V2In2N (R-3m)

This crystal was built from Ti2In2N (R-3m) by replacing Ti by V. Relaxed with PBEsol (VASP) in place of PBEsol (our DFT code), this cell has proportions that differ by 2%, so its geometry is uncertain.

Our DFT code relaxed the cell in r2SCAN, with our DFT code's soft PAW datasets, plane waves to 500 eV, Gaussian smearing of 0.1 eV. A copy was also relaxed with the hybrid HSE06 (our DFT code).

Computing times, on virtual CPUs of a shared AMD EPYC server
Method | k-points | One run
r2SCAN (our DFT code) | 13×13×13 | 70 s on 1 CPU
r2SCAN+SOC (our DFT code) | 13×13×13 | 67 s on 2 CPUs
HSE06 (our DFT code) | 11×11×11 | 31 s on 12 CPUs
PBEsol+DMFT (w2dynamics) | 12×12×12 | not given
One run is the wall time to compute the 5-atom cell from scratch, at fixed geometry with those k-points, plus any analysis of its bands, orbitals and charges, which differs between methods. DMFT's k-points and times are for primitive cells, which can have fewer atoms, and one run covers its bands and all the iterations of its loop.

The plasma energy is the unscreened one, from the bands' slopes on the Fermi surface, which was sampled on a fine grid of its own, and not on the k-mesh. It is not the plasmon's energy, which is shifted by transitions between bands. Among metals that have been measured, Drude fits to optical data mostly come within 10% of such values for simple and noble metals. They are up to about 40% lower for transition metals and their compounds, and lower still for strongly correlated ones. The mean over directions is a root mean square, and can be far from the value in any one direction: here the values in the basal plane and along c differ by a factor of up to 1.6. The product ρλ of resistivity and mean free path follows from the Fermi surface alone, which was sampled on a fine grid of its own, and not on the k-mesh. It assumes one mean free path λ for all electrons, and gives neither ρ nor λ by itself. The smaller it is, the less resistivity a thin film's or wire's surfaces add. As a guide to real films it is rough: among metals that have been measured, fits to resistivity against thickness match it for some, and are larger for most, at times tenfold. The mean over directions is a harmonic one, and can be far from the value in any one direction: here the values in the basal plane and along c differ by a factor of up to 2.3. HSE06 tends to make a metal's bands too wide and its moments too large, so a GGA is often nearer to measurement. A review of the runs doubts the volume per atom, Drude plasma energy (mean over directions) and resistivity times mean free path, ρλ (mean over directions) from PBEsol (our DFT code), as the cell may not be fully relaxed.

Trigonal, R-3m (No. 166, hexagonal axes), with a = 3.158 Å, c = 27.302 Å
N 3a (0, 0, 0)
V 6c (0, 0, 0.3019)
In 6c (0, 0, 0.4483)

Formation energy (eV/atom): r2SCAN gives −0.530, HSE06 gives −0.508
Volume per atom (Å³): r2SCAN gives 15.72, HSE06 gives 15.58
Drude plasma energy (mean over directions), in eV: r2SCAN gives 3.71
Resistivity times mean free path, ρλ (mean over directions), in 10⁻¹⁶ Ω m²: r2SCAN gives 14.3

It has no band gap in r2SCAN, and the states at the Fermi level are mainly V d. It has none in HSE06 either. In VASP, PBEsol gives a Drude plasma energy (mean over directions) of 3.53 eV (while in our DFT code it gives 3.98 eV) and a resistivity times mean free path, ρλ (mean over directions) of 12.4 × 10⁻¹⁶ Ω m² (while in our DFT code it gives 9.5 × 10⁻¹⁶ Ω m²). PBEsol in our DFT code disagrees on the resistivity times mean free path, ρλ (mean over directions), giving 9.5 × 10⁻¹⁶ Ω m². Dynamical mean-field theory (PBEsol+DMFT in w2dynamics; U = 5.8 eV and J = 0.64 eV on V d; a static U of 6 eV on N p) describes the paramagnet at 600 K. Such results depend on U and J, and some true Mott insulators stay metals. The paramagnet is a Fermi liquid. It has a mass enhancement of 1.3 and no large unscreened d moment.

At 0 K, PBEsol in our DFT code finds it unstable against strain.